Relaxed structures: Hf4Te3Se

In Hf4Te3Se, every Hf atom was replaced by Ti, Zr or Sn. Each began in the structure of Hf4Te3Se, and the atoms and the lattice relaxed within its symmetry.

Hf4Te3Se (C2), relaxed in SG4 (VASP):
{"group": "C2", "cell": {"a": 5.233, "b": 12.704, "c": 5.228, "beta": 90.04}, "sites": [["Hf", "2a", 0, 0.9944, 0], ["Hf", "2b", 0, 0.4971, 0.5], ["Hf", "4c", 0.239, 0.7545, 0.7405], ["Se", "2b", 0, 0.9193, 0.5], ["Te", "2a", 0, 0.4154, 0], ["Te", "4c", 0.244, 0.1664, 0.754]]}

Hf4Te3Se (C2), relaxed in r2SCANh (VASP):
{"group": "C2", "cell": {"a": 5.253, "b": 12.89, "c": 5.249, "beta": 90.48}, "sites": [["Hf", "2a", 0, 0.9951, 0], ["Hf", "2b", 0, 0.4975, 0.5], ["Hf", "4c", 0.2399, 0.7545, 0.7416], ["Se", "2b", 0, 0.9191, 0.5], ["Te", "2a", 0, 0.4155, 0], ["Te", "4c", 0.245, 0.166, 0.7531]]}

Ti4Te3Se (C2), relaxed in PBEsol (our DFT code):
{"group": "C2", "cell": {"a": 5.033, "b": 12.309, "c": 5.03, "beta": 90.05}, "sites": [["Se", "2b", 0, 0.9181, 0.5], ["Te", "2a", 0, 0.4149, 0], ["Te", "4c", 0.2447, 0.1663, 0.7532], ["Ti", "2a", 0, 0.9946, 0], ["Ti", "2b", 0, 0.4968, 0.5], ["Ti", "4c", 0.2384, 0.7554, 0.7401]]}

Ti4Te3Se (C2), relaxed in HSE06 (our DFT code):
{"group": "C2", "cell": {"a": 5.044, "b": 12.397, "c": 5.04, "beta": 90.02}, "sites": [["Se", "2b", 0, 0.9181, 0.5], ["Te", "2a", 0, 0.4148, 0], ["Te", "4c", 0.2448, 0.1664, 0.753], ["Ti", "2a", 0, 0.9946, 0], ["Ti", "2b", 0, 0.4971, 0.5], ["Ti", "4c", 0.2387, 0.7553, 0.7403]]}

Zr4Te3Se (C2), relaxed in PBEsol (our DFT code):
{"group": "C2", "cell": {"a": 5.285, "b": 12.878, "c": 5.282, "beta": 90.29}, "sites": [["Se", "2a", 0, 0.419, 0], ["Te", "2b", 0, 0.9155, 0.5], ["Te", "4c", 0.2446, 0.6664, 0.2538], ["Zr", "2a", 0, 0.9974, 0], ["Zr", "2b", 0, 0.4952, 0.5], ["Zr", "4c", 0.2401, 0.254, 0.2412]]}

Zr4Te3Se (C2), relaxed in SG4 (VASP):
{"group": "C2", "cell": {"a": 5.279, "b": 12.855, "c": 5.276, "beta": 90.25}, "sites": [["Se", "2a", 0, 0.4191, 0], ["Te", "2b", 0, 0.9154, 0.5], ["Te", "4c", 0.2445, 0.6665, 0.254], ["Zr", "2a", 0, 0.9974, 0], ["Zr", "2b", 0, 0.4952, 0.5], ["Zr", "4c", 0.2401, 0.254, 0.2411]]}

Zr4Te3Se (C2), relaxed in r2SCANh (VASP):
{"group": "C2", "cell": {"a": 5.32, "b": 13.081, "c": 5.316, "beta": 90.57}, "sites": [["Se", "2b", 0, 0.9189, 0.5], ["Te", "2a", 0, 0.4155, 0], ["Te", "4c", 0.2454, 0.1661, 0.753], ["Zr", "2a", 0, 0.9957, 0], ["Zr", "2b", 0, 0.4977, 0.5], ["Zr", "4c", 0.2409, 0.754, 0.7423]]}

Zr4Te3Se (C2), relaxed in HSE06 (our DFT code):
{"group": "C2", "cell": {"a": 5.305, "b": 12.991, "c": 5.302, "beta": 90.18}, "sites": [["Se", "2b", 0, 0.9187, 0.5], ["Te", "2a", 0, 0.4154, 0], ["Te", "4c", 0.2452, 0.1664, 0.7532], ["Zr", "2a", 0, 0.9954, 0], ["Zr", "2b", 0, 0.4975, 0.5], ["Zr", "4c", 0.2411, 0.7541, 0.7421]]}

Sn4Te3Se (C2), unstable to distortion according to a learned potential, relaxed in r2SCAN (our DFT code):
{"group": "C2", "cell": {"a": 5.911, "b": 14.682, "c": 5.894, "beta": 90.81}, "sites": [["Se", "2b", 0, 0.0879, 0.5], ["Sn", "2a", 0, 0.0049, 0], ["Sn", "2b", 0, 0.5005, 0.5], ["Sn", "4c", 0.2173, 0.2425, 0.2724], ["Te", "2a", 0, 0.5813, 0], ["Te", "4c", 0.2445, 0.8362, 0.2654]]}

Sn4Te3Se (C2), unstable to distortion according to a learned potential, relaxed in PBEsol (our DFT code):
{"group": "C2", "cell": {"a": 5.747, "b": 14.653, "c": 5.695, "beta": 90.83}, "sites": [["Se", "2a", 0, 0.5804, 0], ["Sn", "2a", 0, 0.0004, 0], ["Sn", "2b", 0, 0.5079, 0.5], ["Sn", "4c", 0.2219, 0.7432, 0.7565], ["Te", "2b", 0, 0.0866, 0.5], ["Te", "4c", 0.2329, 0.3351, 0.7532]]}

Sn4Te3Se (C2), unstable to distortion according to a learned potential, relaxed in HSE06 (our DFT code):
{"group": "C2", "cell": {"a": 5.892, "b": 14.69, "c": 5.874, "beta": 90.78}, "sites": [["Se", "2b", 0, 0.0875, 0.5], ["Sn", "2a", 0, 0.005, 0], ["Sn", "2b", 0, 0.5006, 0.5], ["Sn", "4c", 0.2172, 0.2428, 0.2715], ["Te", "2a", 0, 0.5813, 0], ["Te", "4c", 0.244, 0.836, 0.2655]]}

Ti4Te3Se (C2), held on the lattice of Hf4Te3Se, relaxed in r2SCAN (our DFT code):
{"group": "C2", "cell": {"a": 5.283, "b": 12.914, "c": 5.279, "beta": 90.02}, "sites": [["Se", "2b", 0, 0.0829, 0.5], ["Te", "2a", 0, 0.585, 0], ["Te", "4c", 0.2459, 0.8335, 0.2485], ["Ti", "2a", 0, 0.0058, 0], ["Ti", "2b", 0, 0.5035, 0.5], ["Ti", "4c", 0.2378, 0.2439, 0.2603]]}

Ti4Te3Se (C2), held on the lattice of Hf4Te3Se, relaxed in PBEsol (our DFT code):
{"group": "C2", "cell": {"a": 5.241, "b": 12.737, "c": 5.236, "beta": 90.05}, "sites": [["Se", "2b", 0, 0.9173, 0.5], ["Te", "2a", 0, 0.415, 0], ["Te", "4c", 0.2453, 0.1666, 0.7523], ["Ti", "2a", 0, 0.9942, 0], ["Ti", "2b", 0, 0.4965, 0.5], ["Ti", "4c", 0.2376, 0.7559, 0.7395]]}

Ti4Te3Se (C2), held on the lattice of Hf4Te3Se, relaxed in HSE06 (our DFT code):
{"group": "C2", "cell": {"a": 5.271, "b": 12.862, "c": 5.266, "beta": 90.01}, "sites": [["Se", "2a", 0, 0.4175, 0], ["Te", "2b", 0, 0.9148, 0.5], ["Te", "4c", 0.2454, 0.6668, 0.2523], ["Ti", "2a", 0, 0.9969, 0], ["Ti", "2b", 0, 0.494, 0.5], ["Ti", "4c", 0.2372, 0.2556, 0.2391]]}
